Relaxed structures: NiO

In NiO, every Ni atom was replaced by Cu or Cd. Each began in the structure of NiO, and the atoms and the lattice relaxed within its symmetry.

CuO (Fm-3m), unstable to distortion according to a learned potential, relaxed in PBE (VASP):
{"group": "Fm-3m", "cell": {"a": 4.247}, "sites": [["Cu", "4a", 0, 0, 0], ["O", "4b", 0, 0, 0.5]]}

CuO (R-3m), held on the lattice of NiO, relaxed in PBE (VASP):
{"group": "R-3m", "cell": {"a": 2.97, "c": 7.228}, "sites": [["Cu", "3a", 0, 0, 0], ["O", "3b", 0, 0, 0.5]]}
